Relaxed structures: IrAl3

In IrAl3, every Ir atom was replaced by Ag, La or Au. Each began in the structure of IrAl3, and the atoms and the lattice relaxed within its symmetry.

LaAl3 (P63/mmc), unstable to distortion according to a learned potential, relaxed in r2SCAN (our DFT code):
{"group": "P6_3/mmc", "cell": {"a": 5.018, "c": 9.109}, "sites": [["Al", "2b", 0, 0, 0.25], ["Al", "4f", "1/3", "2/3", 0.5922], ["La", "2c", "1/3", "2/3", 0.25]]}

LaAl3 (P63/mmc), unstable to distortion according to a learned potential, relaxed in PBEsol (our DFT code):
{"group": "P6_3/mmc", "cell": {"a": 4.97, "c": 8.963}, "sites": [["Al", "2b", 0, 0, 0.25], ["Al", "4f", "1/3", "2/3", 0.5914], ["La", "2c", "1/3", "2/3", 0.25]]}

AuAl3 (P63/mmc), unstable to distortion according to a learned potential, relaxed in r2SCAN (our DFT code):
{"group": "P6_3/mmc", "cell": {"a": 4.549, "c": 7.839}, "sites": [["Al", "2b", 0, 0, 0.25], ["Al", "4f", "1/3", "2/3", 0.5788], ["Au", "2c", "1/3", "2/3", 0.25]]}

AuAl3 (P63/mmc), unstable to distortion according to a learned potential, relaxed in PBEsol (our DFT code):
{"group": "P6_3/mmc", "cell": {"a": 4.553, "c": 7.846}, "sites": [["Al", "2b", 0, 0, 0.25], ["Al", "4f", "1/3", "2/3", 0.5786], ["Au", "2c", "1/3", "2/3", 0.25]]}

AuAl3 (P63/mmc), unstable to distortion according to a learned potential, relaxed in PBE (CP2K):
{"group": "P6_3/mmc", "cell": {"a": 4.594, "c": 7.928}, "sites": [["Al", "2b", 0, 0, 0.25], ["Al", "4f", "1/3", "2/3", 0.5787], ["Au", "2c", "1/3", "2/3", 0.25]]}

AgAl3 (P63/mmc), held on the lattice of IrAl3, relaxed in r2SCAN (our DFT code):
{"group": "P6_3/mmc", "cell": {"a": 4.27, "c": 7.745}, "sites": [["Ag", "2c", "1/3", "2/3", 0.25], ["Al", "2b", 0, 0, 0.25], ["Al", "4f", "1/3", "2/3", 0.5776]]}

AgAl3 (P63/mmc), held on the lattice of IrAl3, relaxed in PBEsol (our DFT code):
{"group": "P6_3/mmc", "cell": {"a": 4.268, "c": 7.733}, "sites": [["Ag", "2c", "1/3", "2/3", 0.25], ["Al", "2b", 0, 0, 0.25], ["Al", "4f", "1/3", "2/3", 0.5773]]}
